Computed properties of IrNi2Cu2Al10 (P4mm)

This crystal was modelled from IrRh2Cu2Al10 (P4mm; itself made from Al2Cu by substitution) by replacing Rh by Ni.

How was it computed?
We optimised the atoms and lattice with plane-wave PBEsol in VASP, keeping the symmetry. For comparison we relaxed it with the machine-learned potential PET-OMat-S.

Computing times, on virtual CPUs of a shared server
Method | k-points | One run
PBEsol (VASP) | 7×7×2 | 2.3 min on 4 CPUs
rSCAN (VASP) | 7×7×2 | 10 min on 4 CPUs
PET-OMat-S | n/a | under 1 s on 1 CPU
One run is the wall time to compute the 15-atom cell from scratch, at fixed geometry with those k-points, plus any analysis of its bands, orbitals and charges, which differs between methods.

A machine-learned potential finds that this structure, once disturbed, distorts and gains at least 6 meV per atom. The density of states is a broadened average over interpolated bands, and can be 20% or more from the value at the Fermi level itself. The properties listed below are for a state with no moment on Ni.

Where are the atoms?
The crystal is tetragonal, P4mm (No. 99), with a = 4.142 Å, c = 13.738 Å. Its sites are Al 2c (0, 1/2, 0.1045), 2c (0, 1/2, 0.2984), 2c (0, 1/2, 0.5022), 2c (0, 1/2, 0.6959), 2c (0, 1/2, 0.8990); Cu 1a (0, 0, 0.3997), 1a (0, 0, 0.7963); Ni 1a (0, 0, 0.2041), 1a (0, 0, 0.5995); Ir 1a (0, 0, 0.0003).

What does the calculation predict?
Property | Method and value
Formation energy (eV/atom) | PBEsol gives −0.303, PET-OMat-S gives −0.309
Volume per atom (Å³) | PBEsol gives 15.71, PET-OMat-S gives 16.06
Bulk modulus (GPa) | PET-OMat-S gives 106
Density of states within 0.4 eV of E_F (states/eV per atom) | PBEsol gives 0.37

It has no band gap in PBEsol.

What is known of its stability?
At 0 K, PET-OMat-S finds it unstable, with imaginary vibration in a supercell of 60 atoms (down to 113i cm⁻¹).